Relaxed structures: Ti3Cu2Al4

Films of Ti3Cu2Al4 with (010) faces were cut to different thicknesses. Each has the bulk's composition, and bare surfaces. Indices refer to the conventional cell of the ordered crystal (C2/m). On the hexagonal axes of the simpler crystal in which Al and Cu aren't told apart, (010) is of the type {11-20}. The in-plane lattice was held at the bulk's, and all atoms relaxed.

The (010) surface of Ti3Cu2Al4 (C2/m), 4.2 Å film, relaxed in r2SCAN:
18
Lattice="8.6341 -0.0026 0 -2.8948 7.3503 0 0 0 15.1173" pbc="T T F"
Al 4.383 1.418 6.247
Al 1.356 5.93 6.247
Al 1.316 1.35 6.263
Al 4.423 5.998 6.263
Cu 7.242 1.321 6.476
Cu -1.502 6.027 6.476
Ti 2.87 3.674 6.821
Ti -0.014 3.646 6.997
Ti 5.754 3.702 6.997
Ti 2.884 0.028 8.121
Ti 2.855 7.32 8.121
Ti 0 0 8.297
Cu 4.262 2.351 8.641
Cu 1.477 4.997 8.641
Al 1.553 2.324 8.854
Al 7.12 2.253 8.87
Al 4.186 5.023 8.854
Al -1.381 5.095 8.87

The (010) surface of Ti3Cu2Al4 (C2/m), 4.2 Å film, relaxed in PBEsol:
18
Lattice="8.5799 0.0001 0 -2.8743 7.3289 0 0 0 15.1173" pbc="T T F"
Al 1.311 1.336 6.249
Al 4.377 1.414 6.244
Al 1.329 5.915 6.244
Al 4.395 5.993 6.249
Cu 7.183 1.327 6.479
Cu -1.477 6.002 6.479
Ti 2.853 3.664 6.842
Ti -0.018 3.626 6.987
Ti 5.724 3.703 6.987
Ti 2.871 0.038 8.131
Ti 2.835 7.291 8.131
Ti 0 0 8.275
Cu 4.25 2.337 8.639
Cu 1.455 4.992 8.639
Al 1.542 2.329 8.869
Al 7.056 2.25 8.873
Al 4.163 5 8.869
Al -1.35 5.079 8.873

The (010) surface of Ti3Cu2Al4 (C2/m), 6.4 Å film, relaxed in r2SCAN:
27
Lattice="8.6341 -0.0026 0 -2.8948 7.3503 0 0 0 17.2346" pbc="T T F"
Al 1.362 1.194 6.338
Al 4.377 6.154 6.338
Al 4.465 1.337 6.425
Al 1.274 6.011 6.425
Cu 7.182 1.277 6.526
Ti 2.87 3.674 6.532
Cu -1.443 6.07 6.526
Ti -0.003 3.585 6.64
Ti 5.742 3.762 6.64
Ti 0 0 8.617
Ti 2.927 0.078 8.617
Cu 4.3 2.441 8.617
Al 7.065 2.392 8.617
Al 1.54 2.468 8.617
Cu 1.439 4.907 8.617
Al 4.199 4.88 8.617
Al -1.326 4.956 8.617
Ti 2.812 7.269 8.617
Ti -0.003 3.585 10.594
Ti 5.742 3.762 10.594
Cu 7.182 1.277 10.709
Ti 2.87 3.674 10.703
Cu -1.443 6.07 10.709
Al 4.465 1.337 10.81
Al 1.274 6.011 10.81
Al 1.362 1.194 10.896
Al 4.377 6.154 10.896

The (010) surface of Ti3Cu2Al4 (C2/m), 6.4 Å film, relaxed in PBEsol:
27
Lattice="8.5799 0.0001 0 -2.8743 7.3289 0 0 0 17.2346" pbc="T T F"
Al 1.34 1.182 6.333
Al 4.366 6.147 6.333
Al 4.46 1.334 6.426
Al 1.245 5.995 6.426
Cu 7.14 1.28 6.53
Ti 2.853 3.664 6.548
Cu -1.434 6.049 6.53
Ti -0.004 3.569 6.646
Ti 5.71 3.76 6.646
Ti 0 0 8.617
Ti 2.912 0.08 8.617
Cu 4.263 2.432 8.617
Al 7.011 2.387 8.617
Al 1.532 2.459 8.617
Al -1.305 4.942 8.617
Cu 1.443 4.897 8.617
Al 4.173 4.87 8.617
Ti 2.793 7.249 8.617
Ti -0.004 3.569 10.588
Ti 5.71 3.76 10.588
Cu 7.14 1.28 10.705
Ti 2.853 3.664 10.687
Cu -1.434 6.049 10.705
Al 4.46 1.334 10.808
Al 1.245 5.995 10.808
Al 1.34 1.182 10.902
Al 4.366 6.147 10.902
